Relaxed structures: RuAl

Biaxial strain was applied to RuAl in the (001) plane. Positive strain is tensile. The atoms and the rest of the lattice relaxed, so that the only stress is the imposed one.

RuAl (Pm-3m), -1% biaxial strain in the (001) plane, relaxed in PBEsol (our DFT code):
{"group": "P4/mmm", "cell": {"a": 2.946, "c": 3.005}, "sites": [["Al", "1a", 0, 0, 0], ["Ru", "1d", 0.5, 0.5, 0.5]]}

RuAl (Pm-3m), -1% biaxial strain in the (001) plane, relaxed in PBE (VASP):
{"group": "P4/mmm", "cell": {"a": 2.974, "c": 3.033}, "sites": [["Al", "1a", 0, 0, 0], ["Ru", "1d", 0.5, 0.5, 0.5]]}

RuAl (Pm-3m), -1% biaxial strain in the (001) plane, relaxed in r2SCAN (our DFT code):
{"group": "P4/mmm", "cell": {"a": 2.952, "c": 3.01}, "sites": [["Al", "1a", 0, 0, 0], ["Ru", "1d", 0.5, 0.5, 0.5]]}

RuAl (Pm-3m), -2% biaxial strain in the (001) plane, relaxed in PBEsol (our DFT code):
{"group": "P4/mmm", "cell": {"a": 2.916, "c": 3.035}, "sites": [["Al", "1a", 0, 0, 0], ["Ru", "1d", 0.5, 0.5, 0.5]]}

RuAl (Pm-3m), -2% biaxial strain in the (001) plane, relaxed in PBE (VASP):
{"group": "P4/mmm", "cell": {"a": 2.944, "c": 3.064}, "sites": [["Al", "1a", 0, 0, 0], ["Ru", "1d", 0.5, 0.5, 0.5]]}

RuAl (Pm-3m), -2% biaxial strain in the (001) plane, relaxed in r2SCAN (our DFT code):
{"group": "P4/mmm", "cell": {"a": 2.922, "c": 3.039}, "sites": [["Al", "1a", 0, 0, 0], ["Ru", "1d", 0.5, 0.5, 0.5]]}

RuAl (Pm-3m), -3% biaxial strain in the (001) plane, relaxed in PBEsol (our DFT code):
{"group": "P4/mmm", "cell": {"a": 2.887, "c": 3.068}, "sites": [["Al", "1a", 0, 0, 0], ["Ru", "1d", 0.5, 0.5, 0.5]]}

RuAl (Pm-3m), -3% biaxial strain in the (001) plane, relaxed in PBE (VASP):
{"group": "P4/mmm", "cell": {"a": 2.914, "c": 3.096}, "sites": [["Al", "1a", 0, 0, 0], ["Ru", "1d", 0.5, 0.5, 0.5]]}

RuAl (Pm-3m), -3% biaxial strain in the (001) plane, relaxed in r2SCAN (our DFT code):
{"group": "P4/mmm", "cell": {"a": 2.893, "c": 3.07}, "sites": [["Al", "1a", 0, 0, 0], ["Ru", "1d", 0.5, 0.5, 0.5]]}

RuAl (Pm-3m), -3% biaxial strain in the (001) plane, other dimensions held, relaxed in PBEsol (our DFT code):
{"group": "P4/mmm", "cell": {"a": 2.887, "c": 2.976}, "sites": [["Al", "1a", 0, 0, 0], ["Ru", "1d", 0.5, 0.5, 0.5]]}

RuAl (Pm-3m), -3% biaxial strain in the (001) plane, other dimensions held, relaxed in PBE (VASP):
{"group": "P4/mmm", "cell": {"a": 2.914, "c": 3.004}, "sites": [["Al", "1a", 0, 0, 0], ["Ru", "1d", 0.5, 0.5, 0.5]]}

RuAl (Pm-3m), -3% biaxial strain in the (001) plane, other dimensions held, relaxed in r2SCAN (our DFT code):
{"group": "P4/mmm", "cell": {"a": 2.893, "c": 2.982}, "sites": [["Al", "1a", 0, 0, 0], ["Ru", "1d", 0.5, 0.5, 0.5]]}
